Relaxed structures: Si2C

In Si2C, one C atom in 10 was replaced by N or Ge. All runs used one cell of 30 atoms, in which the atoms and the lattice relaxed.

Si2C (I41/amd), relaxed in LDA+SOC (our DFT code):
{"group": "I4_1/amd", "origin": 2, "cell": {"a": 3.219, "c": 14.631}, "sites": [["C", "4a", 0, 0.25, 0.875], ["Si", "8e", 0, 0.25, 0.1939]]}

Si2C (I41/amd), relaxed in r2SCAN+D3(BJ)-ATM (our DFT code):
{"group": "I4_1/amd", "origin": 2, "cell": {"a": 3.303, "c": 14.279}, "sites": [["C", "4a", 0, 0.25, 0.875], ["Si", "8e", 0, 0.25, 0.1958]]}

Si2C (I41/amd), relaxed in HSE06 (our DFT code):
{"group": "I4_1/amd", "origin": 2, "cell": {"a": 3.308, "c": 14.298}, "sites": [["C", "4b", 0, 0.25, 0.375], ["Si", "8e", 0, 0.25, 0.0541]]}

Si2C (I41/amd), relaxed in LDA (CP2K):
{"group": "I4_1/amd", "origin": 2, "cell": {"a": 3.225, "c": 14.521}, "sites": [["C", "4b", 0, 0.25, 0.375], ["Si", "8e", 0, 0.25, 0.0556]]}

N substituting for C in Si2C (I41/amd), 1 in 10, relaxed in r2SCAN (our DFT code):
{"group": "I-4", "cell": {"a": 7.448, "c": 14.168}, "sites": [["C", "2a", 0, 0, 0], ["C", "8g", 0.0996, 0.1997, 0.2504], ["C", "8g", 0.1008, 0.6999, 0.4996], ["N", "2d", 0, 0.5, 0.75], ["Si", "4e", 0, 0, 0.3213], ["Si", "4f", 0, 0.5, 0.0713], ["Si", "8g", 0.0986, 0.2009, 0.5714], ["Si", "8g", 0.1002, 0.6995, 0.1789], ["Si", "8g", 0.1004, 0.7019, 0.8203], ["Si", "8g", 0.1008, 0.2007, 0.9287]]}

N substituting for C in Si2C (I41/amd), 1 in 10, relaxed in PBEsol (Quantum ESPRESSO):
{"group": "I-4", "cell": {"a": 7.253, "c": 14.649}, "sites": [["C", "2a", 0, 0, 0], ["C", "8g", 0.0981, 0.1995, 0.2508], ["C", "8g", 0.0997, 0.6997, 0.4998], ["N", "2d", 0, 0.5, 0.75], ["Si", "4e", 0, 0, 0.3201], ["Si", "4f", 0, 0.5, 0.0695], ["Si", "8g", 0.0991, 0.2011, 0.9309], ["Si", "8g", 0.0999, 0.7018, 0.8177], ["Si", "8g", 0.1007, 0.2026, 0.5691], ["Si", "8g", 0.1011, 0.7008, 0.1811]]}

N substituting for C in Si2C (I41/amd), 1 in 10, relaxed in LDA+SOC (our DFT code):
{"group": "I-4", "cell": {"a": 7.196, "c": 14.595}, "sites": [["C", "2a", 0, 0, 0], ["C", "8g", 0.0988, 0.1995, 0.2507], ["C", "8g", 0.0998, 0.6998, 0.4998], ["N", "2d", 0, 0.5, 0.75], ["Si", "4e", 0, 0, 0.3198], ["Si", "4f", 0, 0.5, 0.0693], ["Si", "8g", 0.0993, 0.201, 0.931], ["Si", "8g", 0.0999, 0.7014, 0.8179], ["Si", "8g", 0.1004, 0.2022, 0.5691], ["Si", "8g", 0.1007, 0.7007, 0.1812]]}

N substituting for C in Si2C (I41/amd), 1 in 10, relaxed in r2SCAN+D3(BJ)-ATM (our DFT code):
{"group": "I-4", "cell": {"a": 7.427, "c": 14.119}, "sites": [["C", "2a", 0, 0, 0], ["C", "8g", 0.0998, 0.1997, 0.2504], ["C", "8g", 0.1008, 0.6999, 0.4996], ["N", "2d", 0, 0.5, 0.75], ["Si", "4e", 0, 0, 0.3212], ["Si", "4f", 0, 0.5, 0.0713], ["Si", "8g", 0.0986, 0.2009, 0.5713], ["Si", "8g", 0.1002, 0.6997, 0.179], ["Si", "8g", 0.1004, 0.7017, 0.8202], ["Si", "8g", 0.1006, 0.2008, 0.9287]]}

N substituting for C in Si2C (I41/amd), 1 in 10, relaxed in HSE06 (our DFT code):
{"group": "I-4", "cell": {"a": 7.433, "c": 14.133}, "sites": [["C", "2a", 0, 0, 0], ["C", "8g", 0.1006, 0.1996, 0.2504], ["C", "8g", 0.1011, 0.7001, 0.4995], ["N", "2d", 0, 0.5, 0.75], ["Si", "4e", 0, 0, 0.3211], ["Si", "4f", 0, 0.5, 0.0713], ["Si", "8g", 0.0982, 0.2008, 0.5713], ["Si", "8g", 0.0996, 0.6997, 0.1791], ["Si", "8g", 0.1001, 0.7012, 0.8203], ["Si", "8g", 0.1012, 0.2006, 0.9288]]}

Ge substituting for C in Si2C (I41/amd), 1 in 10, relaxed in r2SCAN (our DFT code):
{"group": "I-4", "cell": {"a": 7.545, "c": 14.523}, "sites": [["C", "2a", 0, 0, 0], ["C", "8g", 0.0814, 0.2035, 0.2503], ["C", "8g", 0.0929, 0.698, 0.5026], ["Ge", "2d", 0, 0.5, 0.75], ["Si", "4e", 0, 0, 0.3219], ["Si", "4f", 0, 0.5, 0.0702], ["Si", "8g", 0.1032, 0.198, 0.9298], ["Si", "8g", 0.106, 0.1948, 0.5698], ["Si", "8g", 0.1093, 0.6941, 0.1782], ["Si", "8g", 0.1172, 0.7368, 0.831]]}

Ge substituting for C in Si2C (I41/amd), 1 in 10, relaxed in PBEsol (Quantum ESPRESSO):
{"group": "I-4", "cell": {"a": 7.506, "c": 14.538}, "sites": [["C", "2a", 0, 0, 0], ["C", "8g", 0.0803, 0.2034, 0.2502], ["C", "8g", 0.0926, 0.698, 0.5027], ["Ge", "2d", 0, 0.5, 0.75], ["Si", "4e", 0, 0, 0.3211], ["Si", "4f", 0, 0.5, 0.0696], ["Si", "8g", 0.1045, 0.1978, 0.931], ["Si", "8g", 0.1059, 0.1944, 0.5691], ["Si", "8g", 0.1103, 0.6936, 0.1789], ["Si", "8g", 0.1172, 0.7383, 0.8311]]}

Ge substituting for C in Si2C (I41/amd), 1 in 10, relaxed in LDA+SOC (our DFT code):
{"group": "I-4", "cell": {"a": 7.463, "c": 14.444}, "sites": [["C", "2a", 0, 0, 0], ["C", "8g", 0.0804, 0.2034, 0.2502], ["C", "8g", 0.0926, 0.6981, 0.5026], ["Ge", "2d", 0, 0.5, 0.75], ["Si", "4e", 0, 0, 0.3211], ["Si", "4f", 0, 0.5, 0.0696], ["Si", "8g", 0.1042, 0.1979, 0.9309], ["Si", "8g", 0.1059, 0.1943, 0.5691], ["Si", "8g", 0.1103, 0.6937, 0.1788], ["Si", "8g", 0.1173, 0.738, 0.831]]}

Ge substituting for C in Si2C (I41/amd), 1 in 10, relaxed in r2SCAN+D3(BJ)-ATM (our DFT code):
{"group": "I-4", "cell": {"a": 7.522, "c": 14.48}, "sites": [["C", "2a", 0, 0, 0], ["C", "8g", 0.0813, 0.2035, 0.2503], ["C", "8g", 0.0929, 0.698, 0.5026], ["Ge", "2d", 0, 0.5, 0.75], ["Si", "4e", 0, 0, 0.3218], ["Si", "4f", 0, 0.5, 0.0701], ["Si", "8g", 0.1033, 0.198, 0.93], ["Si", "8g", 0.106, 0.1949, 0.5697], ["Si", "8g", 0.1094, 0.694, 0.1783], ["Si", "8g", 0.1172, 0.7368, 0.831]]}

Ge substituting for C in Si2C (I41/amd), 1 in 10, relaxed in HSE06 (our DFT code):
{"group": "I-4", "cell": {"a": 7.528, "c": 14.515}, "sites": [["C", "2a", 0, 0, 0], ["C", "8g", 0.0804, 0.2034, 0.2503], ["C", "8g", 0.0925, 0.6979, 0.5026], ["Ge", "2d", 0, 0.5, 0.75], ["Si", "4e", 0, 0, 0.3219], ["Si", "4f", 0, 0.5, 0.0703], ["Si", "8g", 0.1032, 0.1982, 0.9299], ["Si", "8g", 0.1063, 0.1949, 0.5698], ["Si", "8g", 0.1099, 0.6939, 0.1783], ["Si", "8g", 0.1177, 0.7381, 0.8311]]}

Ge substituting for C in Si2C (I41/amd), 1 in 10, relaxed in LDA (CP2K):
{"group": "I-4", "cell": {"a": 7.445, "c": 14.432}, "sites": [["C", "2a", 0, 0, 0], ["C", "8g", 0.081, 0.2034, 0.2501], ["C", "8g", 0.0928, 0.6981, 0.5026], ["Ge", "2d", 0, 0.5, 0.75], ["Si", "4e", 0, 0, 0.3214], ["Si", "4f", 0, 0.5, 0.0698], ["Si", "8g", 0.1039, 0.1978, 0.9305], ["Si", "8g", 0.1059, 0.1945, 0.5695], ["Si", "8g", 0.1098, 0.6939, 0.1786], ["Si", "8g", 0.1171, 0.7372, 0.8311]]}
